InAlPBi (P2221)

InAlPBi was derived from InAlPSb (P2221; itself made from AlP by substitution) by replacing Sb by Bi.

VASP relaxed the cell in r2SCAN, with PBE PAW potentials (Al, P, In_d, Bi_d), a 450 eV cutoff, Gaussian smearing of 0.02 eV. A copy was also relaxed with PBEsol (VASP).

Computing times, on virtual CPUs of a shared Intel Xeon server
Method | k-points | One run
r2SCAN (VASP) | 4×4×4 | 4 min on 1 CPU
PBEsol (VASP) | 4×4×4 | 1.9 min on 1 CPU
LAK (VASP) | 4×4×4 | 7.8 min on 1 CPU
mBEEF (VASP) | 4×4×4 | 6.7 min on 1 CPU
One run is the wall time to compute the 8-atom cell from scratch, at fixed geometry with those k-points, plus any analysis of its bands, orbitals and charges, which differs between methods.

The formation energy's elemental references include orthorhombic P. The thermal expansion is from quasi-harmonic theory to first order, for the perfect crystal. Against 74 measured crystals, r2SCAN's mean coefficient was typically 10% off, and one time in ten 30% or more. PBEsol's was no worse, at 9% and 21%. The phonons were computed in supercells, with k-meshes of their own. The learned potential's expansion is only a rough guide: typically 10% off PBEsol's, and at times a third or more. The heat capacity is that of harmonic phonons and any free electrons at the static lattice, with the work of expansion. Against 65 measured crystals, the heat capacity in r2SCAN or PBEsol was typically 1.5% off, and one time in ten 5% or more.

Method | Formation energy (eV/atom) | Volume per atom (Å³) | Mean linear thermal expansion coefficient at 300 K (10⁻⁶/K) | Heat capacity at constant pressure at 300 K (J/(K·mol of atoms))
r2SCAN | −0.191 | 28.46 | 5.02 | 23.0
PBEsol | −0.058 | 28.17 | 3.83 | 23.0

It has no band gap in r2SCAN.

At 0 K, r2SCAN finds no imaginary vibration at the zone centre.

The crystal is orthorhombic (P2221). Its primitive cell in JSON:
{"lattice_angstrom": [[6.0974, 0.0, 0.0], [0.0, 6.1514, 0.0], [0.0, 0.0, 6.0699]], "species": ["Al", "Al", "P", "P", "In", "In", "Bi", "Bi"], "fractional": [[0.0, 0.2922, 0.25], [0.0, 0.7078, 0.75], [0.2311, 0.5, 0.5], [0.7689, 0.5, 0.0], [0.5, 0.2736, 0.75], [0.5, 0.7264, 0.25], [0.2228, 0.0, 0.0], [0.7772, 0.0, 0.5]]}